Relaxed structures: BeHF

In BeHF, a fraction x of the Be atoms was replaced by Mg. Every composition used one cell of 12 atoms with 4 of these sites, and the atoms and the lattice relaxed.

MgBe3H4F4 (C2), relaxed in PBEsol:
{"group": "C2", "cell": {"a": 6.613, "b": 6.899, "c": 6.477, "beta": 94.5}, "sites": [["Be", "2a", 0, 0.5188, 0], ["Be", "4c", 0.2197, 0.2537, 0.2321], ["F", "4c", 0.0487, 0.1105, 0.2605], ["F", "4c", 0.0816, 0.6496, 0.8292], ["H", "4c", 0.1713, 0.4017, 0.0768], ["H", "4c", 0.2356, 0.8425, 0.5643], ["Mg", "2b", 0, 0.9652, 0.5]]}

MgBeH2F2 (C2), relaxed in r2SCAN (doubtful: two programs disagree under PBEsol):
{"group": "C2", "cell": {"a": 6.776, "b": 7.439, "c": 4.753, "beta": 132.28}, "sites": [["Be", "2a", 0, 0.0045, 0], ["F", "4c", 0.218, 0.8878, 0.3471], ["H", "4c", 0.1332, 0.1161, 0.9187], ["Mg", "2b", 0, 0.2378, 0.5]]}

MgBeH2F2 (C2), relaxed in PBEsol (doubtful: two programs disagree under PBEsol):
{"group": "C2", "cell": {"a": 6.856, "b": 7.418, "c": 4.8, "beta": 131.95}, "sites": [["Be", "2a", 0, 0.0037, 0], ["F", "4c", 0.2178, 0.8877, 0.3415], ["H", "4c", 0.13, 0.1166, 0.9153], ["Mg", "2b", 0, 0.2378, 0.5]]}

Mg3BeH4F4 (C2), relaxed in PBEsol:
{"group": "C2", "cell": {"a": 7.666, "b": 7.65, "c": 7.712, "beta": 92.7}, "sites": [["Be", "2a", 0, 0.022, 0], ["F", "4c", 0.1473, 0.9071, 0.9303], ["F", "4c", 0.1868, 0.3555, 0.4248], ["H", "4c", 0.0625, 0.6022, 0.6999], ["H", "4c", 0.067, 0.1365, 0.1401], ["Mg", "2b", 0, 0.4895, 0.5], ["Mg", "4c", 0.2382, 0.7429, 0.7747]]}

MgHF (I212121), relaxed in r2SCAN:
{"group": "I2_12_12_1", "cell": {"a": 5.927, "b": 6.035, "c": 8.378}, "sites": [["F", "4a", 0.0221, 0.5, 0.25], ["H", "4b", 0.25, 0.2251, 0.5], ["Mg", "4c", 0, 0.25, 0.3806]]}

MgHF (I212121), relaxed in PBEsol:
{"group": "I2_12_12_1", "cell": {"a": 5.938, "b": 6.093, "c": 8.377}, "sites": [["F", "4a", 0.0213, 0, 0.75], ["H", "4b", 0.25, 0.2745, 0.5], ["Mg", "4c", 0, 0.25, 0.6205]]}
